Relaxed structures: Cu12Ga3Ge

Biaxial strain was applied to Cu12Ga3Ge in the (100) plane. Positive strain is tensile. Indices refer to the conventional cell of the ordered crystal (Fmm2). The atoms and the rest of the lattice relaxed, so that the only stress is the imposed one.

Cu12Ga3Ge (Fmm2), -0.5% biaxial strain in the (100) plane, relaxed in r2SCAN (VASP):
{"group": "Fmm2", "cell": {"a": 8.398, "b": 10.309, "c": 8.968}, "sites": [["Cu", "8c", 0, 0.125, 0.5814], ["Cu", "8c", 0, 0.1258, 0.0835], ["Cu", "8c", 0, 0.2496, 0.8334], ["Cu", "8d", 0.2496, 0, 0.6673], ["Cu", "16e", 0.2493, 0.1248, 0.4178], ["Ga", "4a", 0, 0, 0.3339], ["Ga", "8b", 0.25, 0.25, 0.1645], ["Ge", "4a", 0, 0, 0.8352]]}

Cu12Ga3Ge (Fmm2), -0.5% biaxial strain in the (100) plane, relaxed in PBEsol (VASP):
{"group": "Fmm2", "cell": {"a": 8.368, "b": 10.266, "c": 8.948}, "sites": [["Cu", "8c", 0, 0.1251, 0.5813], ["Cu", "8c", 0, 0.126, 0.0831], ["Cu", "8c", 0, 0.2497, 0.8336], ["Cu", "8d", 0.2498, 0, 0.6669], ["Cu", "16e", 0.2494, 0.1247, 0.418], ["Ga", "4a", 0, 0, 0.3335], ["Ga", "8b", 0.25, 0.25, 0.1652], ["Ge", "4a", 0, 0, 0.8345]]}

Cu12Ga3Ge (Fmm2), +0.5% biaxial strain in the (100) plane, relaxed in r2SCAN (VASP):
{"group": "Fmm2", "cell": {"a": 8.34, "b": 10.413, "c": 9.058}, "sites": [["Cu", "8c", 0, 0.1252, 0.5811], ["Cu", "8c", 0, 0.126, 0.0834], ["Cu", "8c", 0, 0.2499, 0.8332], ["Cu", "8d", 0.2495, 0, 0.6676], ["Cu", "16e", 0.2496, 0.1246, 0.4179], ["Ga", "4a", 0, 0, 0.3342], ["Ga", "8b", 0.25, 0.25, 0.1643], ["Ge", "4a", 0, 0, 0.8352]]}

Cu12Ga3Ge (Fmm2), +0.5% biaxial strain in the (100) plane, relaxed in PBEsol (VASP):
{"group": "Fmm2", "cell": {"a": 8.309, "b": 10.369, "c": 9.038}, "sites": [["Cu", "8c", 0, 0.1253, 0.581], ["Cu", "8c", 0, 0.1261, 0.083], ["Cu", "8c", 0, 0.2499, 0.8334], ["Cu", "8d", 0.2498, 0, 0.6671], ["Cu", "16e", 0.2496, 0.1246, 0.4181], ["Ga", "4a", 0, 0, 0.3336], ["Ga", "8b", 0.25, 0.25, 0.1651], ["Ge", "4a", 0, 0, 0.8345]]}

Cu12Ga3Ge (Fmm2), +1% biaxial strain in the (100) plane, relaxed in r2SCAN (VASP):
{"group": "Fmm2", "cell": {"a": 8.31, "b": 10.465, "c": 9.103}, "sites": [["Cu", "8c", 0, 0.1254, 0.581], ["Cu", "8c", 0, 0.126, 0.0835], ["Cu", "8c", 0, 0.25, 0.3331], ["Cu", "8d", 0.2495, 0, 0.6677], ["Cu", "16e", 0.2498, 0.1246, 0.4179], ["Ga", "4a", 0, 0, 0.3343], ["Ga", "8b", 0.25, 0.25, 0.1642], ["Ge", "4a", 0, 0, 0.8352]]}

Cu12Ga3Ge (Fmm2), +1% biaxial strain in the (100) plane, relaxed in PBEsol (VASP):
{"group": "Fmm2", "cell": {"a": 8.279, "b": 10.421, "c": 9.082}, "sites": [["Cu", "8c", 0, 0.1255, 0.5809], ["Cu", "8c", 0, 0.1261, 0.0831], ["Cu", "8c", 0, 0.2499, 0.3334], ["Cu", "8d", 0.2497, 0, 0.6671], ["Cu", "16e", 0.2498, 0.1245, 0.4182], ["Ga", "4a", 0, 0, 0.3338], ["Ga", "8b", 0.25, 0.25, 0.1651], ["Ge", "4a", 0, 0, 0.8344]]}

Cu12Ga3Ge (Fmm2), +1% biaxial strain in the (100) plane, other dimensions held, relaxed in r2SCAN (VASP):
{"group": "Fmm2", "cell": {"a": 8.368, "b": 10.465, "c": 9.103}, "sites": [["Cu", "8c", 0, 0.1253, 0.581], ["Cu", "8c", 0, 0.126, 0.0835], ["Cu", "8c", 0, 0.2499, 0.8331], ["Cu", "8d", 0.2495, 0, 0.6677], ["Cu", "16e", 0.2496, 0.1246, 0.418], ["Ga", "4a", 0, 0, 0.3342], ["Ga", "8b", 0.25, 0.25, 0.1641], ["Ge", "4a", 0, 0, 0.8353]]}

Cu12Ga3Ge (Fmm2), +1% biaxial strain in the (100) plane, other dimensions held, relaxed in PBEsol (VASP):
{"group": "Fmm2", "cell": {"a": 8.339, "b": 10.421, "c": 9.082}, "sites": [["Cu", "8c", 0, 0.1254, 0.581], ["Cu", "8c", 0, 0.1261, 0.083], ["Cu", "8c", 0, 0.25, 0.8334], ["Cu", "8d", 0.2498, 0, 0.6671], ["Cu", "16e", 0.2496, 0.1246, 0.4182], ["Ga", "4a", 0, 0, 0.3337], ["Ga", "8b", 0.25, 0.25, 0.1651], ["Ge", "4a", 0, 0, 0.8345]]}
